Relaxed structures: K2MgH3F

Biaxial strain was applied to K2MgH3F in the (001) plane. Positive strain is tensile. Indices refer to the conventional cell of the ordered crystal (Immm). On the tetragonal axes of the simpler crystal in which H and F aren't told apart, (001) is of the type {001}. The atoms and the rest of the lattice relaxed, so that the only stress is the imposed one.

K2MgH3F (Immm), relaxed in LDA (GPAW):
{"group": "Immm", "cell": {"a": 3.885, "b": 3.984, "c": 13.014}, "sites": [["F", "2d", 0, 0.5, 0], ["H", "2b", 0, 0.5, 0.5], ["H", "4i", 0, 0, 0.1515], ["K", "4i", 0, 0, 0.3567], ["Mg", "2a", 0, 0, 0]]}

K2MgH3F (Immm), relaxed in r2SCAN+D3(BJ) (our DFT code):
{"group": "Immm", "cell": {"a": 3.946, "b": 4.037, "c": 13.296}, "sites": [["F", "2d", 0, 0.5, 0], ["H", "2b", 0, 0.5, 0.5], ["H", "4i", 0, 0, 0.1496], ["K", "4i", 0, 0, 0.356], ["Mg", "2a", 0, 0, 0]]}

K2MgH3F (Immm), -1% biaxial strain in the (001) plane, relaxed in r2SCAN (our DFT code):
{"group": "Immm", "cell": {"a": 3.943, "b": 4.018, "c": 13.522}, "sites": [["F", "2d", 0, 0.5, 0], ["H", "2b", 0, 0.5, 0.5], ["H", "4i", 0, 0, 0.1485], ["K", "4i", 0, 0, 0.3565], ["Mg", "2a", 0, 0, 0]]}

K2MgH3F (Immm), -1% biaxial strain in the (001) plane, relaxed in PBEsol (our DFT code):
{"group": "Immm", "cell": {"a": 3.935, "b": 4.014, "c": 13.429}, "sites": [["F", "2d", 0, 0.5, 0], ["H", "2b", 0, 0.5, 0.5], ["H", "4i", 0, 0, 0.1496], ["K", "4i", 0, 0, 0.3563], ["Mg", "2a", 0, 0, 0]]}

K2MgH3F (Immm), -1% biaxial strain in the (001) plane, relaxed in LDA (GPAW):
{"group": "Immm", "cell": {"a": 3.846, "b": 3.944, "c": 13.092}, "sites": [["F", "2d", 0, 0.5, 0], ["H", "2b", 0, 0.5, 0.5], ["H", "4i", 0, 0, 0.1513], ["K", "4i", 0, 0, 0.3562], ["Mg", "2a", 0, 0, 0]]}

K2MgH3F (Immm), -1% biaxial strain in the (001) plane, relaxed in r2SCAN+D3(BJ) (our DFT code):
{"group": "Immm", "cell": {"a": 3.906, "b": 3.997, "c": 13.374}, "sites": [["F", "2d", 0, 0.5, 0], ["H", "2b", 0, 0.5, 0.5], ["H", "4i", 0, 0, 0.1495], ["K", "4i", 0, 0, 0.3555], ["Mg", "2a", 0, 0, 0]]}

K2MgH3F (Immm), +1% biaxial strain in the (001) plane, relaxed in r2SCAN (our DFT code):
{"group": "Immm", "cell": {"a": 4.022, "b": 4.099, "c": 13.355}, "sites": [["F", "2d", 0, 0.5, 0], ["H", "2b", 0, 0.5, 0.5], ["H", "4i", 0, 0, 0.1487], ["K", "4i", 0, 0, 0.3575], ["Mg", "2a", 0, 0, 0]]}

K2MgH3F (Immm), +1% biaxial strain in the (001) plane, relaxed in PBEsol (our DFT code):
{"group": "Immm", "cell": {"a": 4.015, "b": 4.095, "c": 13.26}, "sites": [["F", "2d", 0, 0.5, 0], ["H", "2b", 0, 0.5, 0.5], ["H", "4i", 0, 0, 0.1499], ["K", "4i", 0, 0, 0.3573], ["Mg", "2a", 0, 0, 0]]}

K2MgH3F (Immm), +1% biaxial strain in the (001) plane, relaxed in LDA (GPAW):
{"group": "Immm", "cell": {"a": 3.924, "b": 4.024, "c": 12.937}, "sites": [["F", "2d", 0, 0.5, 0], ["H", "2b", 0, 0.5, 0.5], ["H", "4i", 0, 0, 0.1517], ["K", "4i", 0, 0, 0.3573], ["Mg", "2a", 0, 0, 0]]}

K2MgH3F (Immm), +1% biaxial strain in the (001) plane, relaxed in r2SCAN+D3(BJ) (our DFT code):
{"group": "Immm", "cell": {"a": 3.985, "b": 4.078, "c": 13.22}, "sites": [["F", "2d", 0, 0.5, 0], ["H", "2b", 0, 0.5, 0.5], ["H", "4i", 0, 0, 0.1497], ["K", "4i", 0, 0, 0.3566], ["Mg", "2a", 0, 0, 0]]}

K2MgH3F (Immm), +2% biaxial strain in the (001) plane, relaxed in r2SCAN (our DFT code):
{"group": "Immm", "cell": {"a": 4.062, "b": 4.14, "c": 13.274}, "sites": [["F", "2d", 0, 0.5, 0], ["H", "2b", 0, 0.5, 0.5], ["H", "4i", 0, 0, 0.1489], ["K", "4i", 0, 0, 0.358], ["Mg", "2a", 0, 0, 0]]}

K2MgH3F (Immm), +2% biaxial strain in the (001) plane, relaxed in PBEsol (our DFT code):
{"group": "Immm", "cell": {"a": 4.055, "b": 4.136, "c": 13.178}, "sites": [["F", "2d", 0, 0.5, 0], ["H", "2b", 0, 0.5, 0.5], ["H", "4i", 0, 0, 0.1501], ["K", "4i", 0, 0, 0.3578], ["Mg", "2a", 0, 0, 0]]}

K2MgH3F (Immm), +2% biaxial strain in the (001) plane, relaxed in LDA (GPAW):
{"group": "Immm", "cell": {"a": 3.963, "b": 4.063, "c": 12.86}, "sites": [["F", "2d", 0, 0.5, 0], ["H", "2b", 0, 0.5, 0.5], ["H", "4i", 0, 0, 0.1518], ["K", "4i", 0, 0, 0.3579], ["Mg", "2a", 0, 0, 0]]}

K2MgH3F (Immm), +2% biaxial strain in the (001) plane, relaxed in r2SCAN+D3(BJ) (our DFT code):
{"group": "Immm", "cell": {"a": 4.024, "b": 4.118, "c": 13.145}, "sites": [["F", "2d", 0, 0.5, 0], ["H", "2b", 0, 0.5, 0.5], ["H", "4i", 0, 0, 0.1498], ["K", "4i", 0, 0, 0.3571], ["Mg", "2a", 0, 0, 0]]}

K2MgH3F (Immm), +2% biaxial strain in the (001) plane, other dimensions held, relaxed in r2SCAN (our DFT code):
{"group": "Immm", "cell": {"a": 4.062, "b": 4.14, "c": 13.438}, "sites": [["F", "2d", 0, 0.5, 0], ["H", "2b", 0, 0.5, 0.5], ["H", "4i", 0, 0, 0.1479], ["K", "4i", 0, 0, 0.3585], ["Mg", "2a", 0, 0, 0]]}

K2MgH3F (Immm), +2% biaxial strain in the (001) plane, other dimensions held, relaxed in PBEsol (our DFT code):
{"group": "Immm", "cell": {"a": 4.055, "b": 4.136, "c": 13.344}, "sites": [["F", "2d", 0, 0.5, 0], ["H", "2b", 0, 0.5, 0.5], ["H", "4i", 0, 0, 0.149], ["K", "4i", 0, 0, 0.3583], ["Mg", "2a", 0, 0, 0]]}

K2MgH3F (Immm), +2% biaxial strain in the (001) plane, other dimensions held, relaxed in LDA (GPAW):
{"group": "Immm", "cell": {"a": 3.963, "b": 4.063, "c": 13.012}, "sites": [["F", "2d", 0, 0.5, 0], ["H", "2b", 0, 0.5, 0.5], ["H", "4i", 0, 0, 0.151], ["K", "4i", 0, 0, 0.3582], ["Mg", "2a", 0, 0, 0]]}

K2MgH3F (Immm), +2% biaxial strain in the (001) plane, other dimensions held, relaxed in r2SCAN+D3(BJ) (our DFT code):
{"group": "Immm", "cell": {"a": 4.024, "b": 4.118, "c": 13.296}, "sites": [["F", "2d", 0, 0.5, 0], ["H", "2b", 0, 0.5, 0.5], ["H", "4i", 0, 0, 0.149], ["K", "4i", 0, 0, 0.3575], ["Mg", "2a", 0, 0, 0]]}
